Relaxed structures: Pt2Si

In Pt2Si, a fraction x of the Pt atoms was replaced by Pd. Every composition used one cell of 12 atoms with 8 of these sites, and the atoms and the lattice relaxed.

Pt2Si (I4/mmm), relaxed in TPSS (VASP):
{"group": "I4/mmm", "cell": {"a": 3.951, "c": 5.969}, "sites": [["Pt", "4d", 0, 0.5, 0.25], ["Si", "2a", 0, 0, 0]]}

Pd5Pt3Si4 (I-42m), relaxed in PBEsol (our DFT code):
{"group": "I-42m", "cell": {"a": 5.573, "c": 11.701}, "sites": [["Pd", "2b", 0, 0, 0.5], ["Pd", "4c", 0, 0.5, 0], ["Pd", "4e", 0, 0, 0.252], ["Pt", "2a", 0, 0, 0], ["Pt", "4d", 0, 0.5, 0.25], ["Si", "8i", 0.2478, 0.2478, 0.1254]]}

Pd5Pt3Si4 (I-42m), relaxed in TPSS (VASP):
{"group": "I-42m", "cell": {"a": 5.606, "c": 11.761}, "sites": [["Pd", "2b", 0, 0, 0.5], ["Pd", "4c", 0, 0.5, 0], ["Pd", "4e", 0, 0, 0.2523], ["Pt", "2a", 0, 0, 0], ["Pt", "4d", 0, 0.5, 0.25], ["Si", "8i", 0.2475, 0.2475, 0.1255]]}

Pd5Pt3Si4 (I-42m), relaxed in TM (VASP):
{"group": "I-42m", "cell": {"a": 5.586, "c": 11.667}, "sites": [["Pd", "2b", 0, 0, 0.5], ["Pd", "4c", 0, 0.5, 0], ["Pd", "4e", 0, 0, 0.252], ["Pt", "2a", 0, 0, 0], ["Pt", "4d", 0, 0.5, 0.25], ["Si", "8i", 0.2475, 0.2475, 0.1255]]}

Pd5Pt3Si4 (I-42m), relaxed in HSE06 (our DFT code):
{"group": "I-42m", "cell": {"a": 5.573, "c": 11.787}, "sites": [["Pd", "2b", 0, 0, 0.5], ["Pd", "4c", 0, 0.5, 0], ["Pd", "4e", 0, 0, 0.2524], ["Pt", "2a", 0, 0, 0], ["Pt", "4d", 0, 0.5, 0.25], ["Si", "8i", 0.2467, 0.2467, 0.1257]]}

Pd5Pt3Si4 (I-42m), relaxed in HISS (our DFT code):
{"group": "I-42m", "cell": {"a": 5.558, "c": 11.748}, "sites": [["Pd", "2b", 0, 0, 0.5], ["Pd", "4c", 0, 0.5, 0], ["Pd", "4e", 0, 0, 0.2525], ["Pt", "2a", 0, 0, 0], ["Pt", "4d", 0, 0.5, 0.25], ["Si", "8i", 0.2462, 0.2462, 0.1258]]}

Pd3PtSi2 (I-42d), relaxed in PBEsol (our DFT code):
{"group": "I-42d", "cell": {"a": 5.569, "c": 11.705}, "sites": [["Pd", "4b", 0, 0, 0.5], ["Pd", "8c", 0, 0, 0.2519], ["Pt", "4a", 0, 0, 0], ["Si", "8d", 0.2458, 0.25, 0.125]]}

Pd2Si (I4/mmm), relaxed in r2SCAN (our DFT code):
{"group": "I4/mmm", "cell": {"a": 4.044, "c": 5.615}, "sites": [["Pd", "4d", 0, 0.5, 0.25], ["Si", "2a", 0, 0, 0]]}

Pd2Si (I4/mmm), relaxed in PBEsol (our DFT code):
{"group": "I4/mmm", "cell": {"a": 4.024, "c": 5.582}, "sites": [["Pd", "4d", 0, 0.5, 0.25], ["Si", "2a", 0, 0, 0]]}

Pd2Si (I4/mmm), relaxed in TPSS (VASP):
{"group": "I4/mmm", "cell": {"a": 4.049, "c": 5.61}, "sites": [["Pd", "4d", 0, 0.5, 0.25], ["Si", "2a", 0, 0, 0]]}

Pd2Si (I4/mmm), relaxed in TM (VASP):
{"group": "I4/mmm", "cell": {"a": 4.028, "c": 5.594}, "sites": [["Pd", "4d", 0, 0.5, 0.25], ["Si", "2a", 0, 0, 0]]}

Pd2Si (I4/mmm), relaxed in HSE06 (our DFT code):
{"group": "I4/mmm", "cell": {"a": 4.039, "c": 5.596}, "sites": [["Pd", "4d", 0, 0.5, 0.25], ["Si", "2a", 0, 0, 0]]}
